Crystal record: In2PdClBr3 (Amm2)

This crystal was derived from Tl2PdClBr3 (Amm2) by replacing Tl by K, then replacing K by In.

Method
The geometry is from r2SCAN (our DFT code, 500 eV cutoff) under symmetry constraints. Single-point runs followed with G0W0@r2SCAN (VASP). Values from PBEsol (our DFT code) follow a separate relaxation.

Computing times, on virtual CPUs of a shared Intel Xeon server
Method | k-points | One run
r2SCAN (our DFT code) | 6×4×4 | 79 s on 1 CPU
PBEsol (our DFT code) | 6×4×4 | 32 s on 1 CPU
r2SCAN+SOC (our DFT code) | 6×4×4 | 3.2 min on 1 CPU
HSE06 (VASP) | 3×2×2 | not given
G0W0@r2SCAN (VASP) | 4×2×2 | not given
evGW@r2SCAN (VASP) | 3×2×2 | not given
One run is the wall time to compute the 7-atom cell from scratch, at fixed geometry with those k-points, plus any analysis of its bands, orbitals and charges, which differs between methods.

The G0W0@r2SCAN gap is rough, as its basis and k-mesh aren't fully converged. The formation energy's elemental references include the Br2 molecule.

Structure
The crystal is orthorhombic (Amm2). Its primitive cell in POSCAR format:
In2PdClBr3
1.0
4.2723 0 0
0 5.1174 5.3218
0 -5.1174 5.3218
Cl Br Pd In
1 3 1 2
Direct
0.5 0.9701 0.9701
0.5 0.5216 0.5216
0.5 0.5115 0.9916
0.5 0.9916 0.5115
0.5 0.7511 0.7511
0 0.7583 0.2412
0 0.2412 0.7583

Properties
Property | Method and value
Band gap (eV) | r2SCAN gives 0.17, G0W0@r2SCAN gives 1.87, PBEsol gives 0.00
Formation energy (eV/atom) | r2SCAN gives −0.747, PBEsol gives −0.634
Volume per atom (Å³) | r2SCAN gives 33.24, PBEsol gives 31.11
Bulk modulus (GPa) | PBEsol gives 15
Shear modulus (GPa) | PBEsol gives 8
Debye temperature from elasticity (K) | PBEsol gives 136

evGW@r2SCAN tends to overestimate gaps. The self-consistent evGW@r2SCAN in the program VASP gives a band gap of 2.38 eV. Local-orbital BLYP in the program SIESTA disagrees on the volume per atom, giving 38.00 Å³.

Stability
At 0 K, PBEsol finds no imaginary vibration at the zone centre, though the machine-learned potential SevenNet-0 finds a vibration that is very soft or unstable.